Relaxed structures: Pt6AuSn

In Pt6AuSn, one Au atom in 4 was replaced by Cu or Ga. All runs used one cell of 32 atoms, in which the atoms and the lattice relaxed.

Pt6AuSn (P4/mmm), relaxed in r2SCAN+SOC:
{"group": "P4/mmm", "cell": {"a": 3.995, "c": 8.028}, "sites": [["Au", "1c", 0.5, 0.5, 0], ["Pt", "1a", 0, 0, 0], ["Pt", "1b", 0, 0, 0.5], ["Pt", "4i", 0, 0.5, 0.2514], ["Sn", "1d", 0.5, 0.5, 0.5]]}

Pt6AuSn (P4/mmm), relaxed in HSE06:
{"group": "P4/mmm", "cell": {"a": 3.981, "c": 8.033}, "sites": [["Au", "1c", 0.5, 0.5, 0], ["Pt", "1a", 0, 0, 0], ["Pt", "1b", 0, 0, 0.5], ["Pt", "4i", 0, 0.5, 0.2528], ["Sn", "1d", 0.5, 0.5, 0.5]]}

Pt6AuSn (P4/mmm), relaxed in HISS:
{"group": "P4/mmm", "cell": {"a": 3.969, "c": 8.005}, "sites": [["Au", "1c", 0.5, 0.5, 0], ["Pt", "1a", 0, 0, 0], ["Pt", "1b", 0, 0, 0.5], ["Pt", "4i", 0, 0.5, 0.2535], ["Sn", "1d", 0.5, 0.5, 0.5]]}

Cu substituting for Au in Pt6AuSn (P4/mmm), 1 in 4, relaxed in r2SCAN:
{"group": "I4/mmm", "cell": {"a": 7.984, "c": 15.944}, "sites": [["Au", "2b", 0, 0, 0.5], ["Au", "4c", 0, 0.5, 0], ["Cu", "2a", 0, 0, 0], ["Pt", "8f", 0.25, 0.25, 0.25], ["Pt", "8h", 0.2466, 0.2466, 0], ["Pt", "16n", 0, 0.2441, 0.1233], ["Pt", "16n", 0, 0.2526, 0.3742], ["Sn", "4d", 0, 0.5, 0.25], ["Sn", "4e", 0, 0, 0.2514]]}

Cu substituting for Au in Pt6AuSn (P4/mmm), 1 in 4, relaxed in PBEsol:
{"group": "I4/mmm", "cell": {"a": 7.932, "c": 15.885}, "sites": [["Au", "2a", 0, 0, 0], ["Au", "4c", 0, 0.5, 0], ["Cu", "2b", 0, 0, 0.5], ["Pt", "8f", 0.25, 0.25, 0.25], ["Pt", "8h", 0.2467, 0.2467, 0.5], ["Pt", "16n", 0, 0.2447, 0.377], ["Pt", "16n", 0, 0.2522, 0.1252], ["Sn", "4d", 0, 0.5, 0.25], ["Sn", "4e", 0, 0, 0.2488]]}

Cu substituting for Au in Pt6AuSn (P4/mmm), 1 in 4, relaxed in r2SCAN+SOC:
{"group": "I4/mmm", "cell": {"a": 7.979, "c": 15.946}, "sites": [["Au", "2b", 0, 0, 0.5], ["Au", "4c", 0, 0.5, 0], ["Cu", "2a", 0, 0, 0], ["Pt", "8f", 0.25, 0.25, 0.25], ["Pt", "8h", 0.247, 0.247, 0], ["Pt", "16n", 0, 0.2445, 0.123], ["Pt", "16n", 0, 0.2523, 0.3745], ["Sn", "4d", 0, 0.5, 0.25], ["Sn", "4e", 0, 0, 0.2511]]}

Cu substituting for Au in Pt6AuSn (P4/mmm), 1 in 4, relaxed in HSE06:
{"group": "I4/mmm", "cell": {"a": 7.967, "c": 15.897}, "sites": [["Au", "2b", 0, 0, 0.5], ["Au", "4c", 0, 0.5, 0], ["Cu", "2a", 0, 0, 0], ["Pt", "8f", 0.25, 0.25, 0.25], ["Pt", "8h", 0.2473, 0.2473, 0], ["Pt", "16n", 0, 0.2436, 0.1237], ["Pt", "16n", 0, 0.2533, 0.3739], ["Sn", "4d", 0, 0.5, 0.25], ["Sn", "4e", 0, 0, 0.252]]}

Ga substituting for Au in Pt6AuSn (P4/mmm), 1 in 4, relaxed in r2SCAN:
{"group": "I4/mmm", "cell": {"a": 7.992, "c": 15.978}, "sites": [["Au", "2a", 0, 0, 0], ["Au", "4c", 0, 0.5, 0], ["Ga", "2b", 0, 0, 0.5], ["Pt", "8f", 0.25, 0.25, 0.25], ["Pt", "8h", 0.2454, 0.2454, 0.5], ["Pt", "16n", 0, 0.2445, 0.3758], ["Pt", "16n", 0, 0.2524, 0.1254], ["Sn", "4d", 0, 0.5, 0.25], ["Sn", "4e", 0, 0, 0.2472]]}

Ga substituting for Au in Pt6AuSn (P4/mmm), 1 in 4, relaxed in PBEsol:
{"group": "I4/mmm", "cell": {"a": 7.943, "c": 15.907}, "sites": [["Au", "2a", 0, 0, 0], ["Au", "4c", 0, 0.5, 0], ["Ga", "2b", 0, 0, 0.5], ["Pt", "8f", 0.25, 0.25, 0.25], ["Pt", "8h", 0.2461, 0.2461, 0.5], ["Pt", "16n", 0, 0.2452, 0.3762], ["Pt", "16n", 0, 0.2519, 0.1249], ["Sn", "4d", 0, 0.5, 0.25], ["Sn", "4e", 0, 0, 0.2477]]}

Ga substituting for Au in Pt6AuSn (P4/mmm), 1 in 4, relaxed in r2SCAN+SOC:
{"group": "I4/mmm", "cell": {"a": 7.981, "c": 15.999}, "sites": [["Au", "2a", 0, 0, 0], ["Au", "4c", 0, 0.5, 0], ["Ga", "2b", 0, 0, 0.5], ["Pt", "8f", 0.25, 0.25, 0.25], ["Pt", "8h", 0.2461, 0.2461, 0.5], ["Pt", "16n", 0, 0.2449, 0.3762], ["Pt", "16n", 0, 0.252, 0.1251], ["Sn", "4d", 0, 0.5, 0.25], ["Sn", "4e", 0, 0, 0.2475]]}

Ga substituting for Au in Pt6AuSn (P4/mmm), 1 in 4, relaxed in HSE06:
{"group": "I4/mmm", "cell": {"a": 7.972, "c": 15.935}, "sites": [["Au", "2b", 0, 0, 0.5], ["Au", "4c", 0, 0.5, 0], ["Ga", "2a", 0, 0, 0], ["Pt", "8f", 0.25, 0.25, 0.25], ["Pt", "8h", 0.2453, 0.2453, 0], ["Pt", "16n", 0, 0.2439, 0.1244], ["Pt", "16n", 0, 0.2529, 0.3744], ["Sn", "4d", 0, 0.5, 0.25], ["Sn", "4e", 0, 0, 0.2536]]}

Ga substituting for Au in Pt6AuSn (P4/mmm), 1 in 4, relaxed in HISS:
{"group": "I4/mmm", "cell": {"a": 7.953, "c": 15.851}, "sites": [["Au", "2a", 0, 0, 0], ["Au", "4c", 0, 0.5, 0], ["Ga", "2b", 0, 0, 0.5], ["Pt", "8f", 0.25, 0.25, 0.25], ["Pt", "8h", 0.2453, 0.2453, 0.5], ["Pt", "16n", 0, 0.2434, 0.3754], ["Pt", "16n", 0, 0.2533, 0.1259], ["Sn", "4d", 0, 0.5, 0.25], ["Sn", "4e", 0, 0, 0.246]]}
